Relaxed structures: Cs2PtC2

In Cs2PtC2, every Cs atom was replaced by Na, K or Rb. Each began in the structure of Cs2PtC2, and the atoms and the lattice relaxed within its symmetry.

Cs2PtC2 (P-3m1), relaxed in LDA (GPAW):
{"group": "P-3m1", "cell": {"a": 5.487, "c": 5.153}, "sites": [["C", "2c", 0, 0, 0.3771], ["Cs", "2d", "1/3", "2/3", 0.2751], ["Pt", "1a", 0, 0, 0]]}

Na2PtC2 (P-3m1), relaxed in LDA (GPAW):
{"group": "P-3m1", "cell": {"a": 4.394, "c": 5.137}, "sites": [["C", "2c", 0, 0, 0.3769], ["Na", "2d", "1/3", "2/3", 0.2722], ["Pt", "1a", 0, 0, 0]]}

K2PtC2 (P-3m1), relaxed in LDA (GPAW):
{"group": "P-3m1", "cell": {"a": 4.979, "c": 5.139}, "sites": [["C", "2c", 0, 0, 0.3766], ["K", "2d", "1/3", "2/3", 0.2762], ["Pt", "1a", 0, 0, 0]]}

Rb2PtC2 (P-3m1), relaxed in LDA (GPAW):
{"group": "P-3m1", "cell": {"a": 5.23, "c": 5.144}, "sites": [["C", "2c", 0, 0, 0.3767], ["Pt", "1a", 0, 0, 0], ["Rb", "2d", "1/3", "2/3", 0.2786]]}

Rb2PtC2 (P-3m1), held on the lattice of Cs2PtC2, relaxed in LDA (GPAW):
{"group": "P-3m1", "cell": {"a": 5.487, "c": 5.152}, "sites": [["C", "2c", 0, 0, 0.3764], ["Pt", "1a", 0, 0, 0], ["Rb", "2d", "1/3", "2/3", 0.2705]]}
